Relaxed structures: TaNbAsP

Shear strain was applied to TaNbAsP between [11-20] and [0001]. The strain is the decrease of the right angle between them, in hundredths of a radian. Only the atoms relaxed in the strained cells.

TaNbAsP (P3m1), +1.2% shear strain between [11-20] and [0001], relaxed in PBE (VASP):
4
Lattice="1.684 0.0101 2.9168 1.684 0.0101 -2.9168 0.041 6.8372 0" pbc="T T T"
As 0.031 5.124 0
Ta 1.685 0.083 0.972
Nb 1.704 3.359 0.972
P 1.694 1.72 2.917

TaNbAsP (P3m1), +2.4% shear strain between [11-20] and [0001], relaxed in PBE (VASP):
4
Lattice="1.684 0.0202 2.9168 1.684 0.0202 -2.9168 0.082 6.8372 0" pbc="T T T"
Ta 1.686 0.094 0.973
Nb 1.724 3.369 0.973
P 1.704 1.73 2.916
As 1.746 5.144 2.916

TaNbAsP (P3m1), +3.6% shear strain between [11-20] and [0001], relaxed in PBE (VASP):
4
Lattice="1.684 0.0303 2.9168 1.684 0.0303 -2.9168 0.1231 6.8372 0" pbc="T T T"
Ta 1.687 0.104 0.974
Nb 1.743 3.379 0.974
P 1.714 1.74 2.915
As 1.776 5.154 2.915
